Relaxed structures: HfTi3Ge4

One point defect at a time was put into HfTi3Ge4: Ti vacancy (next to 8 Ge and 4 Ti); Hf-on-Ti antisite (next to 8 Ge and 4 Ti). The perfect cell has 32 atoms. Its lattice was held, and the atoms relaxed.

A neutral Ti vacancy (next to 8 Ge and 4 Ti) in HfTi3Ge4 (Pmmm), 32-atom cell, relaxed in r2SCAN (VASP):
{"group": "Fmmm", "cell": {"a": 9.539, "b": 14.934, "c": 15.013}, "sites": [["Ge", "16k", 0.25, 0.1207, 0.25], ["Ge", "16m", 0, 0.1219, 0.3725], ["Ge", "16m", 0, 0.1234, 0.1207], ["Ge", "16o", 0.2308, 0.1201, 0], ["Hf", "16j", 0.25, 0.25, 0.1241], ["Ti", "4b", 0, 0, 0.5], ["Ti", "8c", 0, 0.25, 0.25], ["Ti", "8h", 0, 0.2416, 0.5], ["Ti", "8i", 0, 0, 0.2444], ["Ti", "16n", 0.2481, 0, 0.1256]]}

A neutral Ti vacancy (next to 8 Ge and 4 Ti) in HfTi3Ge4 (Pmmm), 32-atom cell, relaxed in PBEsol (GPAW):
{"group": "Fmmm", "cell": {"a": 9.323, "b": 14.911, "c": 14.996}, "sites": [["Ge", "16j", 0.25, 0.25, 0.12], ["Ge", "16m", 0, 0.1209, 0.3779], ["Ge", "16m", 0, 0.1268, 0.1222], ["Ge", "16n", 0.2427, 0, 0.3798], ["Hf", "16k", 0.25, 0.1246, 0.25], ["Ti", "4a", 0, 0, 0], ["Ti", "8c", 0, 0.25, 0.25], ["Ti", "8h", 0, 0.2468, 0.5], ["Ti", "8i", 0, 0, 0.244], ["Ti", "16o", 0.2463, 0.1255, 0.5]]}

A neutral Hf-on-Ti antisite (next to 8 Ge and 4 Ti) in HfTi3Ge4 (Pmmm), 32-atom cell, relaxed in r2SCAN (VASP):
{"group": "Fmmm", "cell": {"a": 9.539, "b": 14.934, "c": 15.013}, "sites": [["Ge", "16k", 0.25, 0.1207, 0.25], ["Ge", "16m", 0, 0.124, 0.3753], ["Ge", "16m", 0, 0.1257, 0.1279], ["Ge", "16o", 0.242, 0.1204, 0.5], ["Hf", "4a", 0, 0, 0], ["Hf", "16j", 0.25, 0.25, 0.1248], ["Ti", "4b", 0, 0, 0.5], ["Ti", "8c", 0, 0.25, 0.25], ["Ti", "8h", 0, 0.2481, 0], ["Ti", "8i", 0, 0, 0.2506], ["Ti", "16n", 0.2473, 0, 0.3742]]}

A neutral Hf-on-Ti antisite (next to 8 Ge and 4 Ti) in HfTi3Ge4 (Pmmm), 32-atom cell, relaxed in PBEsol (GPAW):
{"group": "Fmmm", "cell": {"a": 9.323, "b": 14.911, "c": 14.996}, "sites": [["Ge", "16j", 0.25, 0.25, 0.1203], ["Ge", "16m", 0, 0.1248, 0.1237], ["Ge", "16m", 0, 0.1281, 0.3745], ["Ge", "16n", 0.2423, 0, 0.1202], ["Hf", "4b", 0, 0, 0.5], ["Hf", "16k", 0.25, 0.1249, 0.25], ["Ti", "4a", 0, 0, 0], ["Ti", "8c", 0, 0.25, 0.25], ["Ti", "8h", 0, 0.2495, 0], ["Ti", "8i", 0, 0, 0.252], ["Ti", "16o", 0.2473, 0.1258, 0]]}
